Relaxed structures: Cd3ZnS3Te

Hydrostatic pressure was applied to Cd3ZnS3Te. The atoms and the lattice relaxed at each pressure.

Cd3ZnS3Te (P3m1), relaxed in HSE06 (VASP):
{"group": "P3m1", "cell": {"a": 4.189, "c": 13.841}, "sites": [["Cd", "1b", "1/3", "2/3", 0.4819], ["Cd", "1c", "2/3", "1/3", 0.2369], ["Cd", "1c", "2/3", "1/3", 0.7798], ["S", "1b", "1/3", "2/3", 0.1775], ["S", "1c", "2/3", "1/3", 0.421], ["S", "1c", "2/3", "1/3", 0.9627], ["Te", "1b", "1/3", "2/3", 0.6857], ["Zn", "1b", "1/3", "2/3", 0.0084]]}

Cd3ZnS3Te (P3m1), relaxed in SG4 (VASP):
{"group": "P3m1", "cell": {"a": 4.137, "c": 13.737}, "sites": [["Cd", "1b", "1/3", "2/3", 0.4815], ["Cd", "1c", "2/3", "1/3", 0.2366], ["Cd", "1c", "2/3", "1/3", 0.782], ["S", "1b", "1/3", "2/3", 0.1766], ["S", "1c", "2/3", "1/3", 0.4205], ["S", "1c", "2/3", "1/3", 0.9641], ["Te", "1b", "1/3", "2/3", 0.6851], ["Zn", "1b", "1/3", "2/3", 0.0077]]}

Cd3ZnS3Te (P3m1), at 1 GPa, relaxed in HSE06 (VASP):
{"group": "P3m1", "cell": {"a": 4.161, "c": 13.778}, "sites": [["Cd", "1b", "1/3", "2/3", 0.4821], ["Cd", "1c", "2/3", "1/3", 0.237], ["Cd", "1c", "2/3", "1/3", 0.7803], ["S", "1b", "1/3", "2/3", 0.1773], ["S", "1c", "2/3", "1/3", 0.4209], ["S", "1c", "2/3", "1/3", 0.963], ["Te", "1b", "1/3", "2/3", 0.6854], ["Zn", "1b", "1/3", "2/3", 0.008]]}

Cd3ZnS3Te (P3m1), at 1 GPa, relaxed in PBEsol (VASP):
{"group": "P3m1", "cell": {"a": 4.112, "c": 13.687}, "sites": [["Cd", "1b", "1/3", "2/3", 0.482], ["Cd", "1c", "2/3", "1/3", 0.237], ["Cd", "1c", "2/3", "1/3", 0.7819], ["S", "1b", "1/3", "2/3", 0.1764], ["S", "1c", "2/3", "1/3", 0.4205], ["S", "1c", "2/3", "1/3", 0.9638], ["Te", "1b", "1/3", "2/3", 0.6848], ["Zn", "1b", "1/3", "2/3", 0.0075]]}

Cd3ZnS3Te (P3m1), at 1 GPa, relaxed in r2SCAN (VASP):
{"group": "P3m1", "cell": {"a": 4.152, "c": 13.774}, "sites": [["Cd", "1b", "1/3", "2/3", 0.4823], ["Cd", "1c", "2/3", "1/3", 0.2367], ["Cd", "1c", "2/3", "1/3", 0.7813], ["S", "1b", "1/3", "2/3", 0.1762], ["S", "1c", "2/3", "1/3", 0.4205], ["S", "1c", "2/3", "1/3", 0.9639], ["Te", "1b", "1/3", "2/3", 0.6854], ["Zn", "1b", "1/3", "2/3", 0.0077]]}

Cd3ZnS3Te (P3m1), at 1 GPa, relaxed in SG4 (VASP):
{"group": "P3m1", "cell": {"a": 4.109, "c": 13.682}, "sites": [["Cd", "1b", "1/3", "2/3", 0.4817], ["Cd", "1c", "2/3", "1/3", 0.2367], ["Cd", "1c", "2/3", "1/3", 0.7826], ["S", "1b", "1/3", "2/3", 0.1763], ["S", "1c", "2/3", "1/3", 0.4203], ["S", "1c", "2/3", "1/3", 0.9643], ["Te", "1b", "1/3", "2/3", 0.6848], ["Zn", "1b", "1/3", "2/3", 0.0073]]}

Cd3ZnS3Te (P3m1), at 2 GPa, relaxed in HSE06 (VASP):
{"group": "P3m1", "cell": {"a": 4.135, "c": 13.72}, "sites": [["Cd", "1b", "1/3", "2/3", 0.4822], ["Cd", "1c", "2/3", "1/3", 0.2371], ["Cd", "1c", "2/3", "1/3", 0.7808], ["S", "1b", "1/3", "2/3", 0.177], ["S", "1c", "2/3", "1/3", 0.4208], ["S", "1c", "2/3", "1/3", 0.9632], ["Te", "1b", "1/3", "2/3", 0.6851], ["Zn", "1b", "1/3", "2/3", 0.0077]]}

Cd3ZnS3Te (P3m1), at 2 GPa, relaxed in PBEsol (VASP):
{"group": "P3m1", "cell": {"a": 4.087, "c": 13.636}, "sites": [["Cd", "1b", "1/3", "2/3", 0.4822], ["Cd", "1c", "2/3", "1/3", 0.2371], ["Cd", "1c", "2/3", "1/3", 0.7824], ["S", "1b", "1/3", "2/3", 0.1761], ["S", "1c", "2/3", "1/3", 0.4204], ["S", "1c", "2/3", "1/3", 0.964], ["Te", "1b", "1/3", "2/3", 0.6845], ["Zn", "1b", "1/3", "2/3", 0.0072]]}

Cd3ZnS3Te (P3m1), at 2 GPa, relaxed in r2SCAN (VASP):
{"group": "P3m1", "cell": {"a": 4.127, "c": 13.722}, "sites": [["Cd", "1b", "1/3", "2/3", 0.4825], ["Cd", "1c", "2/3", "1/3", 0.2368], ["Cd", "1c", "2/3", "1/3", 0.7818], ["S", "1b", "1/3", "2/3", 0.176], ["S", "1c", "2/3", "1/3", 0.4204], ["S", "1c", "2/3", "1/3", 0.9641], ["Te", "1b", "1/3", "2/3", 0.685], ["Zn", "1b", "1/3", "2/3", 0.0074]]}

Cd3ZnS3Te (P3m1), at 2 GPa, relaxed in SG4 (VASP):
{"group": "P3m1", "cell": {"a": 4.084, "c": 13.632}, "sites": [["Cd", "1b", "1/3", "2/3", 0.482], ["Cd", "1c", "2/3", "1/3", 0.2369], ["Cd", "1c", "2/3", "1/3", 0.7831], ["S", "1b", "1/3", "2/3", 0.176], ["S", "1c", "2/3", "1/3", 0.4202], ["S", "1c", "2/3", "1/3", 0.9646], ["Te", "1b", "1/3", "2/3", 0.6845], ["Zn", "1b", "1/3", "2/3", 0.007]]}

Cd3ZnS3Te (P3m1), at 3 GPa, relaxed in HSE06 (VASP):
{"group": "P3m1", "cell": {"a": 4.111, "c": 13.67}, "sites": [["Cd", "1b", "1/3", "2/3", 0.4824], ["Cd", "1c", "2/3", "1/3", 0.2372], ["Cd", "1c", "2/3", "1/3", 0.7812], ["S", "1b", "1/3", "2/3", 0.1768], ["S", "1c", "2/3", "1/3", 0.4207], ["S", "1c", "2/3", "1/3", 0.9634], ["Te", "1b", "1/3", "2/3", 0.6848], ["Zn", "1b", "1/3", "2/3", 0.0074]]}

Cd3ZnS3Te (P3m1), at 3 GPa, relaxed in PBEsol (VASP):
{"group": "P3m1", "cell": {"a": 4.063, "c": 13.591}, "sites": [["Cd", "1b", "1/3", "2/3", 0.4824], ["Cd", "1c", "2/3", "1/3", 0.2373], ["Cd", "1c", "2/3", "1/3", 0.7829], ["S", "1b", "1/3", "2/3", 0.1758], ["S", "1c", "2/3", "1/3", 0.4202], ["S", "1c", "2/3", "1/3", 0.9642], ["Te", "1b", "1/3", "2/3", 0.6842], ["Zn", "1b", "1/3", "2/3", 0.0069]]}

Cd3ZnS3Te (P3m1), at 3 GPa, relaxed in r2SCAN (VASP):
{"group": "P3m1", "cell": {"a": 4.102, "c": 13.676}, "sites": [["Cd", "1b", "1/3", "2/3", 0.4827], ["Cd", "1c", "2/3", "1/3", 0.237], ["Cd", "1c", "2/3", "1/3", 0.7822], ["S", "1b", "1/3", "2/3", 0.1757], ["S", "1c", "2/3", "1/3", 0.4202], ["S", "1c", "2/3", "1/3", 0.9642], ["Te", "1b", "1/3", "2/3", 0.6847], ["Zn", "1b", "1/3", "2/3", 0.0072]]}

Cd3ZnS3Te (P3m1), at 3 GPa, relaxed in SG4 (VASP):
{"group": "P3m1", "cell": {"a": 4.06, "c": 13.587}, "sites": [["Cd", "1b", "1/3", "2/3", 0.4822], ["Cd", "1c", "2/3", "1/3", 0.237], ["Cd", "1c", "2/3", "1/3", 0.7835], ["S", "1b", "1/3", "2/3", 0.1756], ["S", "1c", "2/3", "1/3", 0.4201], ["S", "1c", "2/3", "1/3", 0.9647], ["Te", "1b", "1/3", "2/3", 0.6842], ["Zn", "1b", "1/3", "2/3", 0.0067]]}

Cd3ZnS3Te (P3m1), at 4 GPa, relaxed in HSE06 (VASP):
{"group": "P3m1", "cell": {"a": 4.087, "c": 13.621}, "sites": [["Cd", "1b", "1/3", "2/3", 0.4826], ["Cd", "1c", "2/3", "1/3", 0.2373], ["Cd", "1c", "2/3", "1/3", 0.7817], ["S", "1b", "1/3", "2/3", 0.1765], ["S", "1c", "2/3", "1/3", 0.4206], ["S", "1c", "2/3", "1/3", 0.9637], ["Te", "1b", "1/3", "2/3", 0.6845], ["Zn", "1b", "1/3", "2/3", 0.0071]]}

Cd3ZnS3Te (P3m1), at 4 GPa, relaxed in PBEsol (VASP):
{"group": "P3m1", "cell": {"a": 4.04, "c": 13.552}, "sites": [["Cd", "1b", "1/3", "2/3", 0.4826], ["Cd", "1c", "2/3", "1/3", 0.2374], ["Cd", "1c", "2/3", "1/3", 0.7833], ["S", "1b", "1/3", "2/3", 0.1755], ["S", "1c", "2/3", "1/3", 0.4201], ["S", "1c", "2/3", "1/3", 0.9644], ["Te", "1b", "1/3", "2/3", 0.684], ["Zn", "1b", "1/3", "2/3", 0.0066]]}

Cd3ZnS3Te (P3m1), at 4 GPa, relaxed in SG4 (VASP):
{"group": "P3m1", "cell": {"a": 4.037, "c": 13.548}, "sites": [["Cd", "1b", "1/3", "2/3", 0.4825], ["Cd", "1c", "2/3", "1/3", 0.2372], ["Cd", "1c", "2/3", "1/3", 0.784], ["S", "1b", "1/3", "2/3", 0.1753], ["S", "1c", "2/3", "1/3", 0.4199], ["S", "1c", "2/3", "1/3", 0.9649], ["Te", "1b", "1/3", "2/3", 0.6839], ["Zn", "1b", "1/3", "2/3", 0.0064]]}
